Relaxed structures: Sc6SiSe3S2

In Sc6SiSe3S2, one Sc atom in 18 (site 2 of 2) was replaced by Ti, In or Bi. All runs used one cell of 36 atoms, in which the atoms and the lattice relaxed.

Ti substituting for Sc (site 2 of 2) in Sc6SiSe3S2 (C2/m), 1 in 18, relaxed in r2SCAN:
36
Lattice="-1.0957 -5.6739 -6.2702 -1.0923 5.6728 -6.2699 8.7301 0.0024 -6.2698" pbc="T T T"
Se 5.521 1.901 -15.684
Sc 3.283 -1.869 -13.974
Sc -0.042 0.023 -13.957
Sc 3.251 1.865 -13.973
Sc 6.585 3.848 -13.952
Sc 6.582 -3.791 -13.945
Sc 6.532 -0.029 -13.948
S 4.366 -3.782 -12.536
Si 4.359 -0.002 -12.534
S 4.362 3.783 -12.532
Sc 5.458 -1.881 -11.095
Sc 2.183 0.016 -11.114
Sc 5.434 1.865 -11.101
Se -0.009 -3.769 -9.416
Se 3.266 -1.894 -9.407
Se 6.547 0.009 -9.396
Se -0.033 0.055 -9.438
Se 3.268 1.899 -9.4
Se -0.029 3.724 -9.432
Se 6.549 3.771 -9.399
Se 3.27 5.665 -9.407
Sc 1.084 -1.899 -7.68
Sc 4.337 -0.002 -7.694
Sc 1.1 1.865 -7.702
Si -1.086 -5.659 -6.259
S 2.161 -3.783 -6.265
S -1.085 -1.908 -6.252
Si 2.176 -0.004 -6.27
S -1.09 1.889 -6.254
S 2.176 3.786 -6.271
Ti -0.019 -3.82 -5.02
Sc 3.241 -1.88 -4.828
Sc 0.025 -0.028 -4.831
Sc 6.593 0.024 -4.825
Sc 3.269 1.867 -4.831
Sc -0.013 3.835 -4.821

Ti substituting for Sc (site 2 of 2) in Sc6SiSe3S2 (C2/m), 1 in 18, relaxed in PBEsol:
36
Lattice="-1.0796 -5.5943 -6.2035 -1.0779 5.5943 -6.2038 8.6123 0.0014 -6.2041" pbc="T T T"
Se 5.379 -1.86 -15.504
Se 5.469 1.859 -15.519
Sc 6.471 -3.715 -13.811
Sc 3.227 -1.868 -13.83
Sc -0.01 0.015 -13.824
Sc 6.474 -0.039 -13.791
Sc 3.195 1.862 -13.833
Sc 6.479 3.774 -13.803
S 4.309 -3.726 -12.403
Si 4.299 -0.001 -12.399
S 7.536 1.867 -12.39
S 4.301 3.728 -12.398
Sc 5.399 -1.88 -10.97
Sc 2.123 0.016 -10.994
Sc 5.376 1.861 -10.976
Se 3.223 -1.851 -9.309
Se 6.46 0.005 -9.295
Se -0.043 0.07 -9.344
Se 3.221 1.859 -9.301
Se -0.038 3.673 -9.335
Se 3.225 5.583 -9.309
Sc 1.056 -1.888 -7.614
Sc 4.307 0 -7.613
Sc 1.072 1.862 -7.621
Si -1.063 -5.567 -6.184
S 2.132 -3.73 -6.209
S -1.067 -1.889 -6.187
Si 2.147 -0.004 -6.203
S 2.147 3.732 -6.205
Ti 0.014 -3.717 -4.956
Sc 3.205 -1.88 -4.774
Sc -0.003 -0.033 -4.778
Sc 6.47 0.024 -4.772
Sc 3.239 1.865 -4.775
Sc 0.001 3.753 -4.763
Se 1.071 1.86 -3.113

In substituting for Sc (site 2 of 2) in Sc6SiSe3S2 (C2/m), 1 in 18, relaxed in r2SCAN:
36
Lattice="-1.1001 -5.7179 -6.3233 -1.1215 5.7133 -6.3155 8.8233 -0.0208 -6.3121" pbc="T T T"
Se 2.191 -0.013 -15.788
Sc 6.585 -3.867 -14.121
Sc 3.313 -1.895 -14.077
Sc 0.006 -0.004 -14.058
Sc 6.533 0.052 -14.128
Sc 3.354 1.876 -14.108
Sc 6.582 3.767 -14.098
S 7.627 -1.823 -12.727
S 1.23 1.881 -12.687
S 1.098 -1.912 -12.61
Si 4.398 -0.009 -12.646
S 7.708 1.874 -12.631
Si 7.675 5.66 -12.631
Sc 5.465 -1.879 -11.205
Sc 2.255 -0.019 -11.185
Sc 5.483 1.871 -11.2
Se -0.001 -3.815 -9.451
Se 6.568 -3.793 -9.479
Se 3.303 -1.931 -9.472
Se 6.605 -0.026 -9.483
Se 3.302 1.902 -9.463
Se 6.588 3.783 -9.482
Se 0.032 -0.062 -9.417
Se 0.027 3.853 -9.376
Sc 1.146 -1.91 -7.738
Sc 4.376 -0.017 -7.748
Sc 1.116 1.876 -7.738
S 5.511 -1.921 -6.326
Si 2.202 -0.021 -6.296
S 5.5 1.889 -6.316
In -0.014 -3.866 -4.895
Sc 3.322 -1.885 -4.857
Sc 0.031 0.013 -4.864
Sc 6.587 -0.046 -4.882
Sc 3.279 1.869 -4.863
Sc -0.036 3.773 -4.853

In substituting for Sc (site 2 of 2) in Sc6SiSe3S2 (C2/m), 1 in 18, relaxed in PBEsol:
36
Lattice="-1.0847 -5.6403 -6.2446 -1.105 5.6423 -6.2429 8.7067 -0.0166 -6.2384" pbc="T T T"
Se 2.162 0 -15.595
Sc 6.488 -3.786 -13.953
Sc 6.469 0.061 -13.96
Sc 3.301 1.879 -13.95
Sc 3.257 -1.883 -13.915
Sc 0.03 -0.003 -13.893
Sc 6.483 3.707 -13.938
S 7.544 -1.799 -12.555
S 1.086 -1.881 -12.46
Si 4.34 0.002 -12.497
S 1.207 1.87 -12.519
S 7.603 1.86 -12.488
Si 7.569 5.58 -12.492
Sc 5.395 -1.863 -11.064
Sc 5.425 1.876 -11.059
Sc 2.205 -0.019 -11.047
Se 6.49 -3.747 -9.375
Se 3.261 -1.887 -9.353
Se 6.518 -0.018 -9.372
Se 3.261 1.871 -9.35
Se 6.505 3.754 -9.37
Se 0.004 -3.772 -9.329
Se 0.032 -0.05 -9.303
Se 0.011 3.792 -9.305
Sc 1.128 -1.905 -7.653
Sc 4.35 -0.009 -7.66
Sc 1.093 1.886 -7.651
S 5.439 -1.896 -6.254
Si 2.176 -0.013 -6.222
S 5.426 1.871 -6.239
In -0.012 -3.827 -4.848
Sc 3.308 -1.869 -4.788
Sc 0.006 0.04 -4.801
Sc 6.472 -0.043 -4.82
Sc 3.248 1.876 -4.797
Sc -0.015 3.699 -4.792

Bi substituting for Sc (site 2 of 2) in Sc6SiSe3S2 (C2/m), 1 in 18, relaxed in r2SCAN (doubtful: the result may have an error that comes from the set-up or the analysis):
36
Lattice="-1.1114 -5.7522 -6.3353 -1.1228 5.7459 -6.3277 8.8725 -0.013 -6.324" pbc="T T T"
Se 5.538 -1.929 -15.827
Se 2.213 0 -15.815
Sc 6.585 3.706 -14.234
Sc 6.71 -3.849 -14.065
Sc 3.337 -1.882 -14.097
Sc -0.058 0.007 -14.068
Sc 6.549 0.076 -14.15
Sc 3.37 1.892 -14.136
S 4.439 -3.821 -12.66
S 7.641 -1.677 -12.707
S 1.367 1.948 -12.683
S 1.106 -1.907 -12.634
Si 4.414 0.009 -12.649
Sc 5.494 -1.858 -11.207
Sc -1.125 -1.807 -11.203
Sc 2.248 0.007 -11.193
Sc 5.505 1.891 -11.211
Se 0 -3.802 -9.482
Se 6.53 -3.81 -9.477
Se 3.31 -1.909 -9.464
Se 6.632 0.026 -9.496
Se 3.337 1.924 -9.464
Se 0.042 3.846 -9.453
Se 0.109 -0.13 -9.282
Sc 1.135 1.895 -7.76
Sc 4.403 0.007 -7.739
Sc 1.129 -1.975 -7.641
Si 8.692 -0.274 -6.538
S 5.537 -1.912 -6.318
Si 2.224 0.004 -6.284
S -1.105 1.916 -6.305
Bi -0.13 -4.261 -5.256
Sc 6.697 0.006 -4.915
Sc 3.329 1.904 -4.851
Sc 3.343 -1.878 -4.835
Sc 0.047 0.01 -4.835

Bi substituting for Sc (site 2 of 2) in Sc6SiSe3S2 (C2/m), 1 in 18, relaxed in PBEsol (doubtful: the result may have an error that comes from the set-up or the analysis):
36
Lattice="-1.0962 -5.665 -6.2656 -1.0962 5.6601 -6.2612 8.7273 -0.0025 -6.2597" pbc="T T T"
Se 5.449 -1.874 -15.665
Sc 6.453 3.623 -14.054
Sc 6.552 -3.747 -13.951
Sc 3.267 -1.871 -13.95
Sc 6.469 0.078 -13.982
Sc 3.297 1.892 -13.97
Sc 0.022 0.005 -13.93
S 7.566 -1.698 -12.557
S 4.364 -3.756 -12.526
S 1.097 -1.87 -12.497
Si 4.345 0.015 -12.515
S 1.276 1.92 -12.521
Sc 5.415 -1.845 -11.09
Sc 2.197 0.002 -11.075
Sc 5.434 1.894 -11.089
Se 3.282 -5.647 -9.388
Se 0.008 -3.754 -9.368
Se 6.418 -3.776 -9.39
Se 3.267 -1.869 -9.365
Se 6.535 0.023 -9.395
Se 3.285 1.891 -9.368
Se 0.031 3.805 -9.36
Se 0.09 -0.088 -9.21
Sc 4.369 0.016 -7.667
Sc 1.112 1.924 -7.673
Sc 1.136 -1.939 -7.611
Si 8.588 -0.228 -6.476
S 5.443 -1.886 -6.262
Si 2.192 0.015 -6.232
S -1.087 1.886 -6.243
Bi -0.14 -4.153 -5.088
Sc 6.538 -0.006 -4.872
Sc 3.309 -1.86 -4.792
Sc 0.026 0.037 -4.793
Sc 3.283 1.909 -4.81
Sc 0.009 3.809 -4.821
